RbZnP (P63/mmc)

RbZnP was built from KZnP (P63/mmc) by replacing K by Rb.

How was it computed?
VASP relaxed the cell in r2SCAN, with PBE PAW potentials (P, Zn, Rb_sv), a 450 eV cutoff, Gaussian smearing of 0.02 eV. That geometry also served for the hybrid HSE06 (VASP).

Computing times, on virtual CPUs of a shared Intel Xeon server
Method | k-points | One run
r2SCAN (VASP) | 8×8×3 | not given
rSCAN (Quantum ESPRESSO) | 8×8×3 | 5.8 min on 2 CPUs
TM (VASP) | 8×8×3 | not given
HSE06 (VASP) | 4×4×2 | not given
r2SCANh (VASP) | 4×4×2 | not given
One run is the wall time to compute the 6-atom cell from scratch, at fixed geometry with those k-points, plus any analysis of its bands, orbitals and charges, which differs between methods.

The formation energy's elemental references include orthorhombic P. A mobility here is the drift mobility that phonons alone allow, with no impurities, defects or alloy disorder; a Hall mobility can be 0.6 to 2 times that. It is from the Boltzmann equation at the r2SCAN geometry, with bands fitted to a separate HSE06 run and spin–orbit coupling added. The phonons and couplings are PBEsol's, as the program for them takes no meta-GGA. The phonons are adjusted to match the speeds of sound and zone-centre vibrations of r2SCAN (VASP), and PBEsol's permittivity is lowered by a rule tuned to measured ones. In tests with r2SCAN the mobility was 0.7 to 1.2 times the highest measured one for the purest crystals (Si, Ge, GaAs and InP). Across 33 crystals this ratio was typically 1.3, as it was with PBEsol, and between 0.8 and 5 in four cases out of five. A change of under about 10% can be numerical. For electrons, two kinds of valley lie so close in energy that HSE06's usual error could change the mobility greatly.

Where are the atoms?
Hexagonal, P63/mmc (No. 194), with a = 4.081 Å, c = 10.860 Å
P 2d (2/3, 1/3, 1/4)
Rb 2a (0, 0, 0)
Zn 2c (1/3, 2/3, 1/4)

What is known of its stability?
At 0 K, r2SCAN finds no imaginary vibration at the zone centre.

What does the calculation predict?
Property | Method and value
Band gap (eV) | r2SCAN gives 1.11, HSE06 gives 1.45
Formation energy (eV/atom) | r2SCAN gives −0.550
Volume per atom (Å³) | r2SCAN gives 26.10
Electron mobility at 300 K (mean over directions), in cm²/(V s) | r2SCAN gives 320

In r2SCAN the gap is direct; the valence edge is mainly P p and Zn p; the conduction edge is mainly P s and Rb s. Local-orbital PBEsol in the program GPAW disagrees on the band gap, giving 0.59 eV. All-electron WC in the program Elk disagrees on the band gap, giving 0.64 eV.